Orthorhombic CaHoMn2O6 from first principles

The starting structure is Materials Project mp-39739.

VASP relaxed the atoms and the lattice in PBE+U, with PBE PAW potentials (O, Ca_pv, Mn_pv, Ho_3), a 520 eV cutoff, Gaussian smearing of 0.05 eV, U = 3.9 eV on Mn d and 3×4×4 k-points along the computed cell's own vectors. r2SCAN was run once at that geometry, with no U, from the same starting spins. The spins are collinear and spin–orbit coupling is left out, so no moment has an orbital part. An atom's moment is the part within a sphere round it, so the atoms' moments needn't add up to the cell's. In a test, such moments on V to Ni lay typically 0.2 to 0.4 μB from measured ordered moments. In a test, a search of spin orders like the one below ended with antiparallel spins for three in four known antiferromagnets, and with parallel ones for seven in eight ferromagnets.

Computing times, on virtual CPUs of a shared Intel Xeon server
Method | k-points | Work | Runs | Total CPU time
PBE+U (VASP) | 3×4×4 | 1 cell of 20 atoms, relaxed | 5 | 92 min
r2SCAN (VASP) | 3×4×4 | 1 cell of 20 atoms, fixed geometry | 1 | 39 min
A total includes any relaxation, mostly from another method's geometry, and further runs for band edges, spin states, other properties or references, whose cells and meshes can differ.

The 4f electrons of Ho are frozen in the core, as in Ho³⁺, so no computed moment includes theirs. By Hund's rules the free ion has 10 μB, from spin and orbit together, and a crystal's field can lower that. In a metal, r2SCAN tends to overstate moments. The PBE+U formation energy is against the pure elements, each relaxed by the same method but with no U on Mn. It includes the fitted corrections of Wang et al. (2021) that the Materials Project uses: −0.687 eV for each O and −1.668 eV for each Mn. In a test on known compounds, such values lay typically 0.05 eV per atom from measured enthalpies, and over 0.18 in one case of ten. It doesn't show whether the crystal is stable against other compounds.

Property | Method and value
Net spin moment of the 20-atom cell, without the 4f electrons of Ho | PBE+U gives 14.00 μB, r2SCAN gives 13.99 μB
Formation energy | PBE+U gives −2.799 eV/atom
Volume | PBE+U gives 11.16 Å³ per atom

In PBE+U the state given has parallel spins, and no gap or one of under 0.1 eV. Its spins started with sizes of 5 μB on Mn. The crystal was first relaxed from a start with parallel spins, and two other patterns of signs were then tried at that geometry. The first state is the one given. The nearest other had antiparallel spins that cancel, and lay 44 meV per atom of Mn above it. An order that wasn't tried may lie lower. The relaxation kept the symmetry of the atoms and their starting spins. Any distortions of under 0.02 Å were then averaged out.

The crystal is orthorhombic (Pmn21). Its 20-atom cell in extended XYZ format, in Å:
20
Lattice="7.5259 0 0 0 5.5564 0 0 0 5.3359" pbc="T T T"
O 3.763 1.236 0.563
O 1.497 5.255 1.042
O 6.029 5.255 1.042
O 1.521 2.554 1.555
O 6.005 2.554 1.555
O 3.763 3.981 2.202
O 0 4.321 3.231
O 5.26 0.301 3.71
O 2.266 0.301 3.71
O 2.242 3.003 4.223
O 5.284 3.003 4.223
O 0 1.576 4.87
Ca 0 1.087 2.606
Ca 3.763 4.469 5.274
Mn 1.882 1.366 0.004
Mn 5.644 1.366 0.004
Mn 5.645 4.191 2.672
Mn 1.881 4.191 2.672
Ho 0 3.798 0.097
Ho 3.763 1.758 2.765

Spin moments in μB, without the 4f electrons of Ho, in the same order of atoms:
PBE+U: −0.07 −0.06 −0.06 −0.06 −0.06 −0.07 −0.07 −0.06 −0.06 −0.06 −0.06 −0.07 0.01 0.01 3.62 3.62 3.62 3.62 0.02 0.02
r2SCAN: 0.00 0.01 0.01 0.00 0.00 0.00 0.00 0.01 0.01 0.00 0.00 0.00 0.01 0.01 3.39 3.39 3.39 3.39 0.02 0.02